Relaxed structures: Si3N4

In Si3N4, one N atom in 16 (site 1 of 2) was replaced by C, O or S. All runs used one cell of 28 atoms, in which the atoms and the lattice relaxed.

Si3N4 (P63/m), relaxed in LDA (Quantum ESPRESSO):
{"group": "P6_3/m", "cell": {"a": 7.577, "c": 2.893}, "sites": [["N", "2d", "1/3", "2/3", 0.75], ["N", "6h", 0.0295, 0.3301, 0.25], ["Si", "6h", 0.1738, 0.4064, 0.75]]}

C substituting for N (site 1 of 2) in Si3N4 (P63/m), 1 in 16, spin-polarized, relaxed in LDA (Quantum ESPRESSO):
{"group": "P-6", "cell": {"a": 7.646, "c": 5.759}, "sites": [["C", "1a", 0, 0, 0], ["N", "1b", 0, 0, 0.5], ["N", "2h", "1/3", "2/3", 0.2501], ["N", "3j", 0.3733, 0.3678, 0], ["N", "3k", 0.0013, 0.639, 0.5], ["N", "6l", 0.3418, 0.0364, 0.2526], ["Si", "3j", 0.2702, 0.1078, 0], ["Si", "3k", 0.2626, 0.1033, 0.5], ["Si", "6l", 0.0742, 0.5657, 0.2507]]}

O substituting for N (site 1 of 2) in Si3N4 (P63/m), 1 in 16, relaxed in LDA (Quantum ESPRESSO):
{"group": "P-6", "cell": {"a": 7.527, "c": 5.895}, "sites": [["N", "1a", 0, 0, 0], ["N", "2i", "2/3", "1/3", 0.2512], ["N", "3j", 0.0045, 0.6335, 0], ["N", "3k", 0.0018, 0.6367, 0.5], ["N", "6l", 0.0322, 0.3331, 0.2504], ["O", "1b", 0, 0, 0.5], ["Si", "3j", 0.1034, 0.2623, 0], ["Si", "3k", 0.1047, 0.2718, 0.5], ["Si", "6l", 0.5069, 0.4344, 0.2499]]}

S substituting for N (site 1 of 2) in Si3N4 (P63/m), 1 in 16, relaxed in LDA (Quantum ESPRESSO):
{"group": "P-6", "cell": {"a": 7.694, "c": 5.872}, "sites": [["N", "1a", 0, 0, 0], ["N", "2h", "1/3", "2/3", 0.2464], ["N", "3j", 0.007, 0.3595, 0], ["N", "3k", 0.0026, 0.3753, 0.5], ["N", "6l", 0.3543, 0.3089, 0.2421], ["S", "1b", 0, 0, 0.5], ["Si", "3j", 0.26, 0.1587, 0], ["Si", "3k", 0.3184, 0.1886, 0.5], ["Si", "6l", 0.0765, 0.5074, 0.2437]]}
